Relaxed structures: Mg7La

Biaxial strain was applied to Mg7La in the (001) plane. Positive strain is tensile. The atoms and the rest of the lattice relaxed, so that the only stress is the imposed one.

Mg7La (P4/mmm), -2% biaxial strain in the (001) plane, relaxed in PBEsol:
{"group": "P4/mmm", "cell": {"a": 4.87, "c": 8.152}, "sites": [["La", "1a", 0, 0, 0], ["Mg", "1b", 0, 0, 0.5], ["Mg", "1c", 0.5, 0.5, 0], ["Mg", "1d", 0.5, 0.5, 0.5], ["Mg", "4i", 0, 0.5, 0.2685]]}

Mg7La (P4/mmm), -1% biaxial strain in the (001) plane, relaxed in PBEsol:
{"group": "P4/mmm", "cell": {"a": 4.92, "c": 8.057}, "sites": [["La", "1a", 0, 0, 0], ["Mg", "1b", 0, 0, 0.5], ["Mg", "1c", 0.5, 0.5, 0], ["Mg", "1d", 0.5, 0.5, 0.5], ["Mg", "4i", 0, 0.5, 0.2688]]}

Mg7La (P4/mmm), +1% biaxial strain in the (001) plane, relaxed in PBEsol:
{"group": "P4/mmm", "cell": {"a": 5.019, "c": 7.877}, "sites": [["La", "1a", 0, 0, 0], ["Mg", "1b", 0, 0, 0.5], ["Mg", "1c", 0.5, 0.5, 0], ["Mg", "1d", 0.5, 0.5, 0.5], ["Mg", "4i", 0, 0.5, 0.2693]]}

Mg7La (P4/mmm), +2% biaxial strain in the (001) plane, relaxed in PBEsol:
{"group": "P4/mmm", "cell": {"a": 5.069, "c": 7.79}, "sites": [["La", "1a", 0, 0, 0], ["Mg", "1b", 0, 0, 0.5], ["Mg", "1c", 0.5, 0.5, 0], ["Mg", "1d", 0.5, 0.5, 0.5], ["Mg", "4i", 0, 0.5, 0.2695]]}

Mg7La (P4/mmm), +2% biaxial strain in the (001) plane, other dimensions held, relaxed in PBEsol:
{"group": "P4/mmm", "cell": {"a": 5.069, "c": 7.967}, "sites": [["La", "1a", 0, 0, 0], ["Mg", "1b", 0, 0, 0.5], ["Mg", "1c", 0.5, 0.5, 0], ["Mg", "1d", 0.5, 0.5, 0.5], ["Mg", "4i", 0, 0.5, 0.2694]]}
